Orthorhombic Ta3Mn2Ni from first principles

This crystal was built from V5Ni (Cmmm) by replacing 60% of the V by Ta in an ordered pattern, then replacing V by Mn.

Method
We optimised the atoms and lattice with plane-wave r2SCAN in VASP, keeping the symmetry. We then ran RPA@r2SCAN (VASP) on the result. For comparison we relaxed it with PBEsol (VASP) and the machine-learned potential MACE-MPA-0.

Computing times, on virtual CPUs of a shared Intel Xeon server
Method | k-points | One run
r2SCAN (VASP) | 8×8×11 | not given
r2SCAN (GPAW) | 8×8×11 | 5.6 min on 8 CPUs
PBEsol (VASP) | 8×8×11 | not given
SCAN+rVV10 (VASP) | 8×8×11 | not given
RPA@r2SCAN (VASP) | n/a | not given
MACE-MPA-0 | n/a | under 1 s on 1 CPU
One run is the wall time to compute the 6-atom cell from scratch, at fixed geometry with those k-points, plus any analysis of its bands, orbitals and charges, which differs between methods. The RPA's time for a cell covers about twenty starts of its program, on the primitive cell and several k-meshes, which count as one run.

The properties listed below are for a state with no moment on Mn or Ni. The formation energy's elemental references include antiferromagnetic fcc Mn. The RPA's numerical error is about 5 meV per atom in a crystal with a clear gap and 15 in one without, or at times three times that, so it doesn't resolve smaller differences. Its formation energies count from magnetic elements whose own energies can be 0.1 to 0.2 eV per atom off. The density of states is a broadened average over interpolated bands, and can be 20% or more from the value at the Fermi level itself.

Structure
The crystal is orthorhombic (Cmmm). Its primitive cell in fractional coordinates:
a, b, c = 6.797, 6.797, 3.062 Å; α, β, γ = 90°, 90°, 142.94°
Ta 0 0 0
Ta 0.668 0.332 0
Ta 0.332 0.668 0
Mn 0.8344 0.1656 0.5
Mn 0.1656 0.8344 0.5
Ni 0.5 0.5 0.5

Stability
At 0 K, MACE-MPA-0 finds it unstable, with imaginary vibration in a supercell of 12 atoms (down to 81i cm⁻¹).

Properties
Property | r2SCAN | PBEsol | RPA@r2SCAN | MACE-MPA-0
Formation energy (eV/atom) | −0.070 | −0.188 | −0.156 | −0.206
Volume per atom (Å³) | 14.21 | 13.94 | n/a | 14.28
Bulk modulus (GPa) | n/a | n/a | n/a | 225
Density of states at E_F (states/eV per atom) | 0.84 | 0.89 | n/a | n/a

It has no band gap in r2SCAN, and the states at the Fermi level are mainly Ni d, Ta d and Mn d.